Relaxed structures: CdSe

In CdSe, a fraction x of the Cd atoms was replaced by Hg. Every composition used one cell of 8 atoms with 4 of these sites, and the atoms and the lattice relaxed.

CdSe (Fm-3m), relaxed in HSE03 (our DFT code):
{"group": "Fm-3m", "cell": {"a": 5.693}, "sites": [["Cd", "4a", 0, 0, 0], ["Se", "4b", 0, 0, 0.5]]}

CdSe (Fm-3m), relaxed in vdW-DF-cx (SIESTA):
{"group": "Fm-3m", "cell": {"a": 5.685}, "sites": [["Cd", "4a", 0, 0, 0], ["Se", "4b", 0, 0, 0.5]]}

Cd3HgSe4 (Pm-3m), unstable to distortion according to a learned potential, relaxed in mBEEF (VASP):
{"group": "Pm-3m", "cell": {"a": 5.721}, "sites": [["Cd", "3c", 0, 0.5, 0.5], ["Hg", "1a", 0, 0, 0], ["Se", "1b", 0.5, 0.5, 0.5], ["Se", "3d", 0, 0, 0.5]]}

Cd3HgSe4 (Pm-3m), unstable to distortion according to a learned potential, relaxed in HSE03 (our DFT code):
{"group": "Pm-3m", "cell": {"a": 5.704}, "sites": [["Cd", "3c", 0, 0.5, 0.5], ["Hg", "1a", 0, 0, 0], ["Se", "1b", 0.5, 0.5, 0.5], ["Se", "3d", 0, 0, 0.5]]}

Cd3HgSe4 (Pm-3m), unstable to distortion according to a learned potential, relaxed in vdW-DF-cx (SIESTA):
{"group": "Pm-3m", "cell": {"a": 5.701}, "sites": [["Cd", "3c", 0, 0.5, 0.5], ["Hg", "1a", 0, 0, 0], ["Se", "1b", 0.5, 0.5, 0.5], ["Se", "3d", 0, 0, 0.5]]}

CdHgSe2 (P4/mmm), relaxed in PBEsol (our DFT code):
{"group": "P4/mmm", "cell": {"a": 4.004, "c": 5.623}, "sites": [["Cd", "1d", 0.5, 0.5, 0.5], ["Hg", "1a", 0, 0, 0], ["Se", "1b", 0, 0, 0.5], ["Se", "1c", 0.5, 0.5, 0]]}

CdHgSe2 (P4/mmm), relaxed in PBEsol+D3(BJ) (VASP):
{"group": "P4/mmm", "cell": {"a": 3.961, "c": 5.568}, "sites": [["Cd", "1d", 0.5, 0.5, 0.5], ["Hg", "1a", 0, 0, 0], ["Se", "1b", 0, 0, 0.5], ["Se", "1c", 0.5, 0.5, 0]]}

CdHgSe2 (P4/mmm), relaxed in r2SCAN+SOC (our DFT code):
{"group": "P4/mmm", "cell": {"a": 4.046, "c": 5.675}, "sites": [["Cd", "1d", 0.5, 0.5, 0.5], ["Hg", "1a", 0, 0, 0], ["Se", "1b", 0, 0, 0.5], ["Se", "1c", 0.5, 0.5, 0]]}

CdHgSe2 (P4/mmm), relaxed in mBEEF (VASP):
{"group": "P4/mmm", "cell": {"a": 4.072, "c": 5.667}, "sites": [["Cd", "1d", 0.5, 0.5, 0.5], ["Hg", "1a", 0, 0, 0], ["Se", "1b", 0, 0, 0.5], ["Se", "1c", 0.5, 0.5, 0]]}

CdHgSe2 (P4/mmm), relaxed in HSE03 (our DFT code):
{"group": "P4/mmm", "cell": {"a": 4.038, "c": 5.725}, "sites": [["Cd", "1d", 0.5, 0.5, 0.5], ["Hg", "1a", 0, 0, 0], ["Se", "1b", 0, 0, 0.5], ["Se", "1c", 0.5, 0.5, 0]]}

CdHgSe2 (P4/mmm), relaxed in vdW-DF-cx (SIESTA):
{"group": "P4/mmm", "cell": {"a": 4.049, "c": 5.699}, "sites": [["Cd", "1d", 0.5, 0.5, 0.5], ["Hg", "1a", 0, 0, 0], ["Se", "1b", 0, 0, 0.5], ["Se", "1c", 0.5, 0.5, 0]]}

CdHg3Se4 (Pm-3m), unstable to distortion according to a learned potential, relaxed in r2SCAN (our DFT code):
{"group": "Pm-3m", "cell": {"a": 5.727}, "sites": [["Cd", "1b", 0.5, 0.5, 0.5], ["Hg", "3d", 0, 0, 0.5], ["Se", "1a", 0, 0, 0], ["Se", "3c", 0, 0.5, 0.5]]}

CdHg3Se4 (Pm-3m), unstable to distortion according to a learned potential, relaxed in PBEsol (our DFT code):
{"group": "Pm-3m", "cell": {"a": 5.659}, "sites": [["Cd", "1b", 0.5, 0.5, 0.5], ["Hg", "3d", 0, 0, 0.5], ["Se", "1a", 0, 0, 0], ["Se", "3c", 0, 0.5, 0.5]]}

CdHg3Se4 (Pm-3m), unstable to distortion according to a learned potential, relaxed in mBEEF (VASP):
{"group": "Pm-3m", "cell": {"a": 5.733}, "sites": [["Cd", "1b", 0.5, 0.5, 0.5], ["Hg", "3d", 0, 0, 0.5], ["Se", "1a", 0, 0, 0], ["Se", "3c", 0, 0.5, 0.5]]}

CdHg3Se4 (Pm-3m), unstable to distortion according to a learned potential, relaxed in HSE03 (our DFT code):
{"group": "Pm-3m", "cell": {"a": 5.726}, "sites": [["Cd", "1b", 0.5, 0.5, 0.5], ["Hg", "3d", 0, 0, 0.5], ["Se", "1a", 0, 0, 0], ["Se", "3c", 0, 0.5, 0.5]]}

CdHg3Se4 (Pm-3m), unstable to distortion according to a learned potential, relaxed in HSE06 (our DFT code):
{"group": "Pm-3m", "cell": {"a": 5.719}, "sites": [["Cd", "1b", 0.5, 0.5, 0.5], ["Hg", "3d", 0, 0, 0.5], ["Se", "1a", 0, 0, 0], ["Se", "3c", 0, 0.5, 0.5]]}

CdHg3Se4 (Pm-3m), unstable to distortion according to a learned potential, relaxed in vdW-DF-cx (SIESTA):
{"group": "Pm-3m", "cell": {"a": 5.733}, "sites": [["Cd", "1b", 0.5, 0.5, 0.5], ["Hg", "3d", 0, 0, 0.5], ["Se", "1a", 0, 0, 0], ["Se", "3c", 0, 0.5, 0.5]]}

HgSe (Fm-3m), relaxed in r2SCAN+SOC (our DFT code):
{"group": "Fm-3m", "cell": {"a": 5.723}, "sites": [["Hg", "4a", 0, 0, 0], ["Se", "4b", 0, 0, 0.5]]}

HgSe (Fm-3m), relaxed in HSE03 (our DFT code):
{"group": "Fm-3m", "cell": {"a": 5.736}, "sites": [["Hg", "4a", 0, 0, 0], ["Se", "4b", 0, 0, 0.5]]}

HgSe (Fm-3m), relaxed in vdW-DF-cx (SIESTA):
{"group": "Fm-3m", "cell": {"a": 5.746}, "sites": [["Hg", "4a", 0, 0, 0], ["Se", "4b", 0, 0, 0.5]]}
